Pd8Sn (I4/mmm)

The starting structure is a calculated one from the Alexandria database (agm002351118).

Method
VASP relaxed the cell in r2SCAN, with PBE PAW potentials (Pd, Sn_d), a 450 eV cutoff, Gaussian smearing of 0.1 eV. That geometry also served for the hybrid HSE06 (VASP). A copy was also relaxed with PBEsol (VASP) and the machine-learned potential SevenNet-l3i5.

Computing times, on virtual CPUs of a shared Intel Xeon server
Method | k-points | One run
r2SCAN (VASP) | 9×9×9 | 2.5 min on 4 CPUs
PBEsol (VASP) | 9×9×9 | 5.5 min on 1 CPU
TM (VASP) | 9×9×9 | 5.5 min on 2 CPUs
HSE06 (VASP) | 8×8×8 | 3.2 h on 16 CPUs
SevenNet-l3i5 | n/a | under 1 s on 1 CPU
One run is the wall time to compute the 9-atom cell from scratch, at fixed geometry with those k-points, plus any analysis of its bands, orbitals and charges, which differs between methods. HSE06 (VASP) takes its exact exchange from every second k-point along each axis.

HSE06 tends to make a metal's bands too wide and its moments too large, so a GGA is often nearer to measurement. The density of states is a broadened average over interpolated bands, and can be 20% or more from the value at the Fermi level itself.

Structure
The crystal is tetragonal (I4/mmm). Its primitive cell in fractional coordinates:
a, b, c = 6.24, 6.24, 6.24 Å; α, β, γ = 95.8°, 95.8°, 142.93°
Pd 0.3329 0.3329 0.6657
Pd 0.6671 0.6671 0.3343
Pd 0.3329 0.6671 0
Pd 0.6671 0.3329 0
Pd 0 0.3342 0.3342
Pd 0 0.6658 0.6658
Pd 0.3342 0 0.3342
Pd 0.6658 0 0.6658
Sn 0 0 0

Properties
Formation energy (eV/atom): r2SCAN gives −0.246, PBEsol gives −0.255, SevenNet-l3i5 gives −0.240
Volume per atom (Å³): r2SCAN gives 15.43, PBEsol gives 15.00, SevenNet-l3i5 gives 16.04
Bulk modulus (GPa): PBEsol gives 195, SevenNet-l3i5 gives 157
Density of states at E_F (states/eV per atom): r2SCAN gives 1.00, HSE06 gives 0.63, PBEsol gives 1.05
Shear modulus (GPa): PBEsol gives 52, SevenNet-l3i5 gives 42
Debye temperature from elasticity (K): PBEsol gives 286, SevenNet-l3i5 gives 260
Highest phonon at Γ (cm⁻¹): PBEsol gives 199, SevenNet-l3i5 gives 167

It has no band gap in r2SCAN, and the states at the Fermi level are mainly Pd d. It has none in HSE06 either.

Stability
At 0 K, PBEsol finds no imaginary vibration at the zone centre.